Relaxed structures: Cs2TeI6

Films of Cs2TeI6 with (111) faces were cut to different thicknesses. Each has the bulk's composition, and bare surfaces. The in-plane lattice was held at the bulk's, and all atoms relaxed.

The (111) surface of Cs2TeI6 (Fm-3m), 6.7 Å film, relaxed in PBEsol (VASP):
9
Lattice="8.2086 0 0 -4.1043 7.1088 0 0 0 16.3868" pbc="T T F"
I 4.104 0.029 6.498
I 2.078 3.54 6.498
I 6.131 3.54 6.498
Cs 0 0 6.806
Te 0 4.739 8.193
Cs 4.104 2.37 9.581
I 0 2.34 9.889
I -2.078 5.939 9.889
I 2.078 5.939 9.889

The (111) surface of Cs2TeI6 (Fm-3m), 13.4 Å film, relaxed in PBEsol (VASP):
18
Lattice="8.2086 0 0 -4.1043 7.1088 0 0 0 23.0891" pbc="T T F"
I 4.104 0.059 6.511
I 2.103 3.525 6.511
I 6.105 3.525 6.511
Cs 0 0 6.832
Te 0 4.739 8.139
I 0 2.373 9.898
Cs 4.104 2.37 9.857
I -2.05 5.923 9.898
I 2.05 5.923 9.898
I 2.055 1.186 13.191
I 6.154 1.186 13.191
Cs 0 4.739 13.232
I 4.104 4.736 13.191
Te 4.104 2.37 14.95
Cs 0 0 16.257
I -2.001 3.584 16.578
I 2.001 3.584 16.578
I 0 7.05 16.578

The (111) surface of Cs2TeI6 (Fm-3m), 20.1 Å film, relaxed in PBEsol (VASP):
27
Lattice="8.2086 0 0 -4.1043 7.1088 0 0 0 29.7915" pbc="T T F"
I 4.104 0.06 6.515
I 2.104 3.524 6.515
I 6.104 3.524 6.515
Cs 0 0 6.839
Te 0 4.739 8.141
I 0 2.374 9.902
Cs 4.104 2.37 9.87
I -2.049 5.922 9.902
I 2.049 5.922 9.902
I 2.032 1.173 13.201
I 6.177 1.173 13.201
Cs 0 4.739 13.233
I 4.104 4.763 13.201
Te 4.104 2.37 14.896
Cs 0 0 16.558
I -2.032 3.566 16.59
I 2.032 3.566 16.59
I 0 7.085 16.59
I 0 2.366 19.89
Cs 4.104 2.37 19.921
I -2.056 5.926 19.89
I 2.056 5.926 19.89
Te 0 0 21.651
Cs 0 4.739 22.953
I 2.104 1.215 23.276
I 6.104 1.215 23.276
I 4.104 4.679 23.276
